Relaxed structures: ScPO4

In ScPO4, a fraction x of the P atoms was replaced by As. Every composition used one cell of 12 atoms with 2 of these sites, and the atoms and the lattice relaxed.

Sc2AsPO8 (I-4m2), relaxed in PBEsol (VASP):
{"group": "I-4m2", "cell": {"a": 6.674, "c": 5.956}, "sites": [["As", "2c", 0, 0.5, 0.25], ["O", "8i", 0, 0.1789, 0.6662], ["O", "8i", 0, 0.3111, 0.0587], ["P", "2b", 0, 0, 0.5], ["Sc", "2a", 0, 0, 0], ["Sc", "2d", 0, 0.5, 0.75]]}
